Crystal record: TaRuCoNi (F-43m)

This crystal was modelled from TiRuCoNi (F-43m; itself made from TiRu2Al by substitution) by replacing Ti by Ta.

We optimised the atoms and lattice with plane-wave PBEsol in Quantum ESPRESSO, keeping the symmetry. We then ran r2SCAN (VASP) on the result. For comparison we relaxed it with the machine-learned potential PET-OMat-S and PBE+rVV10L (VASP).

Computing times, on virtual CPUs of a shared server
Method | k-points | One run
PBEsol (Quantum ESPRESSO) | 11×11×11 | 71 s on 6 CPUs
PBE+rVV10L (VASP) | 11×11×11 | not given
r2SCAN (VASP) | 11×11×11 | not given
PET-OMat-S | n/a | under 1 s on 1 CPU
One run is the wall time to compute the 4-atom cell from scratch, at fixed geometry with those k-points, plus any analysis of its bands, orbitals and charges, which differs between methods.

A machine-learned potential finds that this structure, once disturbed, distorts and gains at least 180 meV per atom. The density of states is a broadened average over interpolated bands, and can be 20% or more from the value at the Fermi level itself. The Fermi velocity is from interpolated bands, which at times puts it 10 to 20% too low. The spins were started parallel, and another order may lie lower.

The crystal is cubic (F-43m). Its primitive cell in extended XYZ format, in Å:
4
Lattice="0 2.9717 2.9717 2.9717 0 2.9717 2.9717 2.9717 0" pbc="T T T"
Ta 2.972 2.972 2.972
Co 0 0 0
Ni 1.486 1.486 1.486
Ru 4.457 4.457 4.457

Property | Method and value
Formation energy (eV/atom) | PBEsol gives −0.010, PET-OMat-S gives −0.025, PBE+rVV10L gives −0.027
Spin moment per atom (μB) | PBEsol gives 0.48, r2SCAN gives 0.55, PBE+rVV10L gives 0.47
Volume per atom (Å³) | PBEsol gives 13.12, PET-OMat-S gives 13.65, PBE+rVV10L gives 13.51
Density of states at E_F (states/eV per atom) | PBEsol gives 1.02, r2SCAN gives 0.94, PBE+rVV10L gives 1.06
Mean Fermi velocity (10⁵ m/s) | PBEsol gives 1.7, r2SCAN gives 2.0, PBE+rVV10L gives 1.6

It has no band gap in PBEsol.

At 0 K, PET-OMat-S finds it unstable against strain.